Relaxed structures: ZnO

In ZnO, one O atom in 16 was replaced by N or S. All runs used one cell of 32 atoms, in which the atoms and the lattice relaxed.

N substituting for O in ZnO (F-43m), 1 in 16, relaxed in PBE (VASP):
{"group": "I-43m", "cell": {"a": 9.251}, "sites": [["N", "2a", 0, 0, 0], ["O", "6b", 0, 0, 0.5], ["O", "24g", 0.0012, 0.2507, 0.2507], ["Zn", "8c", 0.1216, 0.1216, 0.1216], ["Zn", "24g", 0.1246, 0.1246, 0.6262]]}

S substituting for O in ZnO (F-43m), 1 in 16, relaxed in PBE (VASP):
{"group": "I-43m", "cell": {"a": 9.351}, "sites": [["O", "6b", 0, 0, 0.5], ["O", "24g", 0.0005, 0.255, 0.745], ["S", "2a", 0, 0, 0], ["Zn", "8c", 0.1402, 0.1402, 0.8598], ["Zn", "24g", 0.122, 0.122, 0.3731]]}
